Relaxed structures: Ti3VAl2C2

The amount of P in Ti3VAl2C2 was varied, by putting it in place of one C atom (site 3 of 3) in cells of 48 and 16 atoms. In each cell the atoms and the lattice relaxed.

Ti3VAl2C2 (P-3m1), relaxed in PBEsol:
{"group": "P-3m1", "cell": {"a": 2.991, "c": 26.988}, "sites": [["Al", "2d", "1/3", "2/3", 0.3731], ["Al", "2d", "1/3", "2/3", 0.8731], ["C", "1a", 0, 0, 0], ["C", "1b", 0, 0, 0.5], ["C", "2c", 0, 0, 0.2454], ["Ti", "2d", "1/3", "2/3", 0.0428], ["Ti", "2d", "1/3", "2/3", 0.5427], ["Ti", "2d", "1/3", "2/3", 0.7112], ["V", "2d", "1/3", "2/3", 0.2058]]}

Ti3VAl2C2 (P-3m1), relaxed in HISS:
{"group": "P-3m1", "cell": {"a": 2.975, "c": 26.998}, "sites": [["Al", "2d", "1/3", "2/3", 0.3731], ["Al", "2d", "1/3", "2/3", 0.8725], ["C", "1a", 0, 0, 0], ["C", "1b", 0, 0, 0.5], ["C", "2c", 0, 0, 0.2449], ["Ti", "2d", "1/3", "2/3", 0.0426], ["Ti", "2d", "1/3", "2/3", 0.5427], ["Ti", "2d", "1/3", "2/3", 0.7112], ["V", "2d", "1/3", "2/3", 0.2054]]}

Ti3VAl2C2 (P-3m1), relaxed in HSE06:
{"group": "P-3m1", "cell": {"a": 2.989, "c": 27.084}, "sites": [["Al", "2d", "1/3", "2/3", 0.3732], ["Al", "2d", "1/3", "2/3", 0.8728], ["C", "1a", 0, 0, 0], ["C", "1b", 0, 0, 0.5], ["C", "2c", 0, 0, 0.245], ["Ti", "2d", "1/3", "2/3", 0.0426], ["Ti", "2d", "1/3", "2/3", 0.5426], ["Ti", "2d", "1/3", "2/3", 0.7113], ["V", "2d", "1/3", "2/3", 0.2054]]}

P substituting for C (site 3 of 3) in Ti3VAl2C2 (P-3m1), 8.33% P, relaxed in r2SCAN:
{"group": "P-31m", "cell": {"a": 5.25, "c": 27.186}, "sites": [["Al", "6k", 0, 0.3305, 0.3705], ["Al", "6k", 0, 0.3336, 0.8736], ["C", "1a", 0, 0, 0], ["C", "2c", "1/3", "2/3", 0], ["C", "2d", "1/3", "2/3", 0.5], ["C", "2e", 0, 0, 0.244], ["C", "4h", "1/3", "2/3", 0.2439], ["P", "1b", 0, 0, 0.5], ["Ti", "6k", 0, 0.3333, 0.7128], ["Ti", "6k", 0, 0.3334, 0.0426], ["Ti", "6k", 0, 0.3592, 0.5465], ["V", "6k", 0, 0.3332, 0.2049]]}

P substituting for C (site 3 of 3) in Ti3VAl2C2 (P-3m1), 8.33% P, relaxed in PBEsol:
{"group": "P-31m", "cell": {"a": 5.223, "c": 27.031}, "sites": [["Al", "6k", 0, 0.3303, 0.3705], ["Al", "6k", 0, 0.3336, 0.8738], ["C", "1a", 0, 0, 0], ["C", "2c", "1/3", "2/3", 0], ["C", "2d", "1/3", "2/3", 0.5], ["C", "2e", 0, 0, 0.244], ["C", "4h", "1/3", "2/3", 0.244], ["P", "1b", 0, 0, 0.5], ["Ti", "6k", 0, 0.3333, 0.7131], ["Ti", "6k", 0, 0.3334, 0.0424], ["Ti", "6k", 0, 0.3598, 0.5464], ["V", "6k", 0, 0.3333, 0.205]]}

P substituting for C (site 3 of 3) in Ti3VAl2C2 (P-3m1), 8.33% P, relaxed in HISS:
{"group": "P-31m", "cell": {"a": 5.196, "c": 26.994}, "sites": [["Al", "6k", 0, 0.3304, 0.3708], ["Al", "6k", 0, 0.3334, 0.873], ["C", "1a", 0, 0, 0], ["C", "2c", "1/3", "2/3", 0], ["C", "2d", "1/3", "2/3", 0.5], ["C", "2e", 0, 0, 0.2439], ["C", "4h", "1/3", "2/3", 0.2438], ["P", "1b", 0, 0, 0.5], ["Ti", "6k", 0, 0.3332, 0.7125], ["Ti", "6k", 0, 0.3334, 0.0424], ["Ti", "6k", 0, 0.359, 0.5463], ["V", "6k", 0, 0.3331, 0.2047]]}

P substituting for C (site 3 of 3) in Ti3VAl2C2 (P-3m1), 8.33% P, relaxed in HSE06:
{"group": "P-31m", "cell": {"a": 5.225, "c": 27.056}, "sites": [["Al", "6k", 0, 0.3302, 0.3707], ["Al", "6k", 0, 0.3335, 0.8732], ["C", "1a", 0, 0, 0], ["C", "2c", "1/3", "2/3", 0], ["C", "2d", "1/3", "2/3", 0.5], ["C", "2e", 0, 0, 0.244], ["C", "4h", "1/3", "2/3", 0.2439], ["P", "1b", 0, 0, 0.5], ["Ti", "6k", 0, 0.3333, 0.7127], ["Ti", "6k", 0, 0.3334, 0.0424], ["Ti", "6k", 0, 0.3592, 0.5464], ["V", "6k", 0, 0.3333, 0.2049]]}

P substituting for C (site 3 of 3) in Ti3VAl2C2 (P-3m1), 25% P, relaxed in r2SCAN:
16
Lattice="3.0586 0 0 -1.5293 2.6488 0 0 0 27.5386" pbc="T T T"
C 0 0 0
Ti 0 1.766 1.15
Al 1.529 0.883 3.419
V 0 1.766 5.552
C 0 0 6.603
Ti 1.529 0.883 7.767
Al 0 1.766 10.027
Ti 1.529 0.883 12.221
P 0 0 13.769
Ti 0 1.766 15.318
Al 1.529 0.883 17.512
Ti 0 1.766 19.771
C 0 0 20.936
V 1.529 0.883 21.987
Al 0 1.766 24.119
Ti 1.529 0.883 26.389

P substituting for C (site 3 of 3) in Ti3VAl2C2 (P-3m1), 25% P, relaxed in PBEsol:
16
Lattice="3.0413 0 0 -1.5206 2.6338 0 0 0 27.3857" pbc="T T T"
C 0 0 0
Ti 0 1.756 1.14
Al 1.521 0.878 3.395
V 0 1.756 5.522
C 0 0 6.564
Ti 1.521 0.878 7.714
Al 0 1.756 9.965
Ti 1.521 0.878 12.152
P 0 0 13.693
Ti 0 1.756 15.234
Al 1.521 0.878 17.421
Ti 0 1.756 19.672
C 0 0 20.821
V 1.521 0.878 21.863
Al 0 1.756 23.99
Ti 1.521 0.878 26.246

P substituting for C (site 3 of 3) in Ti3VAl2C2 (P-3m1), 25% P, relaxed in HISS:
16
Lattice="3.0268 0 0 -1.5134 2.6213 0 0 0 27.3326" pbc="T T T"
C 0 0 0
Ti 0 1.748 1.139
Al 1.513 0.874 3.409
V 0 1.748 5.511
C 0 0 6.546
Ti 1.513 0.874 7.713
Al 0 1.748 9.964
Ti 1.513 0.874 12.137
P 0 0 13.666
Ti 0 1.748 15.195
Al 1.513 0.874 17.368
Ti 0 1.748 19.619
C 0 0 20.786
V 1.513 0.874 21.821
Al 0 1.748 23.923
Ti 1.513 0.874 26.193

P substituting for C (site 3 of 3) in Ti3VAl2C2 (P-3m1), 25% P, relaxed in HSE06:
16
Lattice="3.0438 0 0 -1.5219 2.636 0 0 0 27.4041" pbc="T T T"
C 0 0 0
Ti 0 1.757 1.141
Al 1.522 0.879 3.412
V 0 1.757 5.528
C 0 0 6.566
Ti 1.522 0.879 7.725
Al 0 1.757 9.984
Ti 1.522 0.879 12.166
P 0 0 13.702
Ti 0 1.757 15.238
Al 1.522 0.879 17.42
Ti 0 1.757 19.68
C 0 0 20.838
V 1.522 0.879 21.876
Al 0 1.757 23.993
Ti 1.522 0.879 26.263
